Relaxed structures: Sc2AlGaN4

A uniaxial stress strained Sc2AlGaN4 along [1-100]. Positive strain is tensile. The atoms and the rest of the lattice relaxed, so that the only stress is the imposed one.

Sc2AlGaN4 (P3m1), relaxed in PBEsol (VASP):
{"group": "P3m1", "cell": {"a": 3.343, "c": 31.059}, "sites": [["Al", "1a", 0, 0, 0.6691], ["Al", "1a", 0, 0, 0.8334], ["Al", "1a", 0, 0, 0.9976], ["Ga", "1a", 0, 0, 0.1643], ["Ga", "1a", 0, 0, 0.3333], ["Ga", "1a", 0, 0, 0.5024], ["N", "1a", 0, 0, 0.058], ["N", "1a", 0, 0, 0.2271], ["N", "1a", 0, 0, 0.3961], ["N", "1a", 0, 0, 0.5652], ["N", "1a", 0, 0, 0.7296], ["N", "1a", 0, 0, 0.8938], ["N", "1b", "1/3", "2/3", 0.1469], ["N", "1b", "1/3", "2/3", 0.316], ["N", "1b", "1/3", "2/3", 0.4851], ["N", "1b", "1/3", "2/3", 0.6537], ["N", "1b", "1/3", "2/3", 0.8179], ["N", "1b", "1/3", "2/3", 0.9822], ["Sc", "1b", "1/3", "2/3", 0.0778], ["Sc", "1b", "1/3", "2/3", 0.247], ["Sc", "1b", "1/3", "2/3", 0.4161], ["Sc", "1b", "1/3", "2/3", 0.5849], ["Sc", "1b", "1/3", "2/3", 0.7491], ["Sc", "1b", "1/3", "2/3", 0.9133]]}

Sc2AlGaN4 (P3m1), -1.2% uniaxial strain along [1-100], relaxed in PBEsol (VASP):
{"group": "Cm", "cell": {"a": 5.72, "b": 3.353, "c": 31.242, "beta": 90.05}, "sites": [["Al", "2a", 0.1662, 0.5, 0.9978], ["Al", "2a", 0.1662, 0.5, 0.8335], ["Al", "2a", 0.1663, 0.5, 0.6692], ["Ga", "2a", 0.1664, 0.5, 0.1644], ["Ga", "2a", 0.1664, 0.5, 0.3335], ["Ga", "2a", 0.1664, 0.5, 0.5025], ["N", "2a", 0.0007, 0, 0.9821], ["N", "2a", 0.0007, 0, 0.8178], ["N", "2a", 0.0007, 0, 0.6535], ["N", "2a", 0.001, 0, 0.1468], ["N", "2a", 0.001, 0, 0.3159], ["N", "2a", 0.001, 0, 0.4849], ["N", "2a", 0.1652, 0.5, 0.0579], ["N", "2a", 0.1652, 0.5, 0.8936], ["N", "2a", 0.1652, 0.5, 0.7293], ["N", "2a", 0.1653, 0.5, 0.2268], ["N", "2a", 0.1653, 0.5, 0.3959], ["N", "2a", 0.1654, 0.5, 0.5649], ["Sc", "2a", 0.0008, 0, 0.0782], ["Sc", "2a", 0.0008, 0, 0.9137], ["Sc", "2a", 0.0008, 0, 0.7494], ["Sc", "2a", 0.0009, 0, 0.2473], ["Sc", "2a", 0.0009, 0, 0.4163], ["Sc", "2a", 0.001, 0, 0.5851]]}

Sc2AlGaN4 (P3m1), -2.4% uniaxial strain along [1-100], relaxed in PBEsol (VASP):
{"group": "Cm", "cell": {"a": 5.651, "b": 3.365, "c": 31.401, "beta": 90.12}, "sites": [["Al", "2a", 0.1657, 0.5, 0.6693], ["Al", "2a", 0.1657, 0.5, 0.8336], ["Al", "2a", 0.1657, 0.5, 0.9979], ["Ga", "2a", 0.1659, 0.5, 0.5025], ["Ga", "2a", 0.166, 0.5, 0.3336], ["Ga", "2a", 0.166, 0.5, 0.1646], ["N", "2a", 0.0014, 0, 0.6533], ["N", "2a", 0.0015, 0, 0.8177], ["N", "2a", 0.0015, 0, 0.982], ["N", "2a", 0.002, 0, 0.4847], ["N", "2a", 0.0021, 0, 0.3157], ["N", "2a", 0.0022, 0, 0.1467], ["N", "2a", 0.1637, 0.5, 0.7291], ["N", "2a", 0.1637, 0.5, 0.0577], ["N", "2a", 0.1637, 0.5, 0.8934], ["N", "2a", 0.1639, 0.5, 0.5646], ["N", "2a", 0.1639, 0.5, 0.3956], ["N", "2a", 0.1639, 0.5, 0.2266], ["Sc", "2a", 0.0018, 0, 0.0785], ["Sc", "2a", 0.0018, 0, 0.7496], ["Sc", "2a", 0.0018, 0, 0.9139], ["Sc", "2a", 0.002, 0, 0.4165], ["Sc", "2a", 0.002, 0, 0.5853], ["Sc", "2a", 0.002, 0, 0.2475]]}

Sc2AlGaN4 (P3m1), -3.6% uniaxial strain along [1-100], relaxed in PBEsol (VASP):
{"group": "Cm", "cell": {"a": 5.581, "b": 3.379, "c": 31.533, "beta": 90.22}, "sites": [["Al", "2a", 0.1649, 0.5, 0.6694], ["Al", "2a", 0.1651, 0.5, 0.8337], ["Al", "2a", 0.1652, 0.5, 0.9981], ["Ga", "2a", 0.1653, 0.5, 0.5026], ["Ga", "2a", 0.1655, 0.5, 0.3337], ["Ga", "2a", 0.1656, 0.5, 0.1647], ["N", "2a", 0.0022, 0, 0.6532], ["N", "2a", 0.0024, 0, 0.8176], ["N", "2a", 0.0025, 0, 0.9819], ["N", "2a", 0.0031, 0, 0.4845], ["N", "2a", 0.0032, 0, 0.3156], ["N", "2a", 0.0034, 0, 0.1466], ["N", "2a", 0.162, 0.5, 0.7289], ["N", "2a", 0.1621, 0.5, 0.8932], ["N", "2a", 0.1621, 0.5, 0.0576], ["N", "2a", 0.1622, 0.5, 0.5644], ["N", "2a", 0.1622, 0.5, 0.3954], ["N", "2a", 0.1624, 0.5, 0.2265], ["Sc", "2a", 0.0029, 0, 0.7498], ["Sc", "2a", 0.003, 0, 0.0787], ["Sc", "2a", 0.0031, 0, 0.9142], ["Sc", "2a", 0.0032, 0, 0.4167], ["Sc", "2a", 0.0032, 0, 0.5854], ["Sc", "2a", 0.0034, 0, 0.2477]]}

Sc2AlGaN4 (P3m1), -3.6% uniaxial strain along [1-100], other dimensions held, relaxed in PBEsol (VASP):
{"group": "Cm", "cell": {"a": 5.581, "b": 3.343, "c": 31.061, "beta": 90.0}, "sites": [["Al", "2a", 0.1647, 0.5, 0.9978], ["Al", "2a", 0.1653, 0.5, 0.8334], ["Al", "2a", 0.1658, 0.5, 0.6691], ["Ga", "2a", 0.1653, 0.5, 0.1644], ["Ga", "2a", 0.1657, 0.5, 0.3334], ["Ga", "2a", 0.1663, 0.5, 0.5024], ["N", "2a", 0.0017, 0, 0.9821], ["N", "2a", 0.0023, 0, 0.8178], ["N", "2a", 0.0027, 0, 0.1468], ["N", "2a", 0.0028, 0, 0.6534], ["N", "2a", 0.0031, 0, 0.3159], ["N", "2a", 0.0037, 0, 0.4848], ["N", "2a", 0.1621, 0.5, 0.0578], ["N", "2a", 0.1627, 0.5, 0.8934], ["N", "2a", 0.1628, 0.5, 0.2266], ["N", "2a", 0.1632, 0.5, 0.7291], ["N", "2a", 0.1632, 0.5, 0.3956], ["N", "2a", 0.1639, 0.5, 0.5646], ["Sc", "2a", 0.0012, 0, 0.0786], ["Sc", "2a", 0.0018, 0, 0.914], ["Sc", "2a", 0.0019, 0, 0.2476], ["Sc", "2a", 0.0023, 0, 0.4166], ["Sc", "2a", 0.0023, 0, 0.7496], ["Sc", "2a", 0.003, 0, 0.5853]]}
